Magnetic moments of Ca2GdIr2Ga7 (R-3m)

The starting structure is that of Ca3Cu2Al7 (R-3m), with the Ca on one of its sites replaced by Gd, Al replaced by Ga, and Cu replaced by Ir.

VASP relaxed the atoms and the lattice in PBE+U, with PBE PAW potentials (Ca_pv, Ga_d, Gd, Ir), a 520 eV cutoff, Gaussian smearing of 0.1 eV, U = 6 eV on Gd f and 6×6×6 k-points along the computed cell's own vectors. The spins are collinear and spin–orbit coupling is left out, so no moment has an orbital part. An atom's moment is the part within a sphere round it, so the atoms' moments needn't add up to the cell's. In a test, a search of spin orders like the one below ended with antiparallel spins for three in four known antiferromagnets, and with parallel ones for seven in eight ferromagnets.

Computing times, on virtual CPUs of a shared Intel Xeon server
Method | k-points | Work | Runs | Total CPU time
PBE+U (VASP) | 6×6×6 | 1 cell of 12 atoms, relaxed | 6 | 30 h
A total includes any relaxation, mostly from another method's geometry, and further runs for band edges, spin states, other properties or references, whose cells and meshes can differ.

The PBE+U formation energy is against the pure elements, each relaxed by the same method, and has no fitted corrections. In a test on known compounds, such values lay typically 0.05 eV per atom from measured enthalpies, and over 0.18 in one case of ten. It doesn't show whether the crystal is stable against other compounds.

The crystal is trigonal (R-3m). Its 12-atom cell in POSCAR format:
Ca2GdIr2Ga7
1.0
-2.7735 4.8039 0
2.7735 4.8039 0
-2.7735 -1.6013 -8.7501
Ca Ga Gd Ir
2 7 1 2
Direct
0.1467 0.7065 0.5598
0.8533 0.2935 0.4402
0.5 0 0.5
0.0661 0.3499 0.7658
0.584 0.3499 0.7658
0.584 0.8319 0.7658
0.416 0.1681 0.2342
0.9339 0.6501 0.2342
0.416 0.6501 0.2342
0 0 0
0.3385 0.323 0.9844
0.6615 0.677 0.0156

Spin moments in μB, in the same order of atoms:
PBE+U: 0.01 0.01 0.01 0.00 0.00 0.00 0.00 0.00 0.00 6.93 −0.04 −0.04

Property | Method and value
Net spin moment of the 12-atom cell | PBE+U gives 7.27 μB
Formation energy | PBE+U gives −0.475 eV/atom
Volume | PBE+U gives 19.43 Å³ per atom

In PBE+U the state given has parallel spins, and no gap or one of under 0.1 eV. Its spins started with sizes of 7 μB on Gd. The crystal was first relaxed from a start with parallel spins, and two other patterns of signs were then tried at that geometry. The first state is the one given. The nearest other had antiparallel spins that cancel, and lay within 1 meV per atom of Gd of it, above or below. So small a difference leaves the true order open. The relaxation kept the symmetry of the atoms and their starting spins. Any distortions of under 0.02 Å were then averaged out.